Relaxed structures: Ga3AlO6

In Ga3AlO6, one Al atom in 4 was replaced by Si, Cd or Pb. All runs used one cell of 40 atoms, in which the atoms and the lattice relaxed.

Cd substituting for Al in Ga3AlO6 (R3), 1 in 4, spin-polarized, relaxed in PBE (VASP):
{"group": "R3", "cell": {"a": 10.119, "c": 13.671}, "sites": [["Al", "9b", 0.0004, 0.4989, 0.3505], ["Cd", "3a", 0, 0, 0.3626], ["Ga", "3a", 0, 0, 0.1418], ["Ga", "3a", 0, 0, 0.6452], ["Ga", "3a", 0, 0, 0.8547], ["Ga", "9b", 0.0062, 0.5045, 0.646], ["Ga", "9b", 0.1643, 0.3347, 0.1925], ["Ga", "9b", 0.1688, 0.8274, 0.4756], ["O", "9b", 0.0042, 0.6596, 0.7451], ["O", "9b", 0.0047, 0.1756, 0.0808], ["O", "9b", 0.01, 0.1578, 0.7497], ["O", "9b", 0.0173, 0.334, 0.5899], ["O", "9b", 0.0185, 0.834, 0.5843], ["O", "9b", 0.1489, 0.4629, 0.0899], ["O", "9b", 0.1615, 0.1577, 0.2432], ["O", "9b", 0.171, 0.6879, 0.5844]]}

Pb substituting for Al in Ga3AlO6 (R3), 1 in 4, spin-polarized, relaxed in PBE (VASP):
{"group": "R3", "cell": {"a": 10.172, "c": 13.709}, "sites": [["Al", "9b", 0.0005, 0.4988, 0.351], ["Ga", "3a", 0, 0, 0.1386], ["Ga", "3a", 0, 0, 0.6446], ["Ga", "3a", 0, 0, 0.8533], ["Ga", "9b", 0.0015, 0.497, 0.8602], ["Ga", "9b", 0.0108, 0.5069, 0.6457], ["Ga", "9b", 0.1689, 0.8246, 0.4762], ["O", "9b", 0.0038, 0.1737, 0.0802], ["O", "9b", 0.004, 0.6592, 0.7442], ["O", "9b", 0.0105, 0.1572, 0.7492], ["O", "9b", 0.0178, 0.8337, 0.5831], ["O", "9b", 0.018, 0.3347, 0.5904], ["O", "9b", 0.1409, 0.4559, 0.0909], ["O", "9b", 0.1626, 0.1571, 0.2438], ["O", "9b", 0.1722, 0.6886, 0.5835], ["Pb", "3a", 0, 0, 0.3683]]}
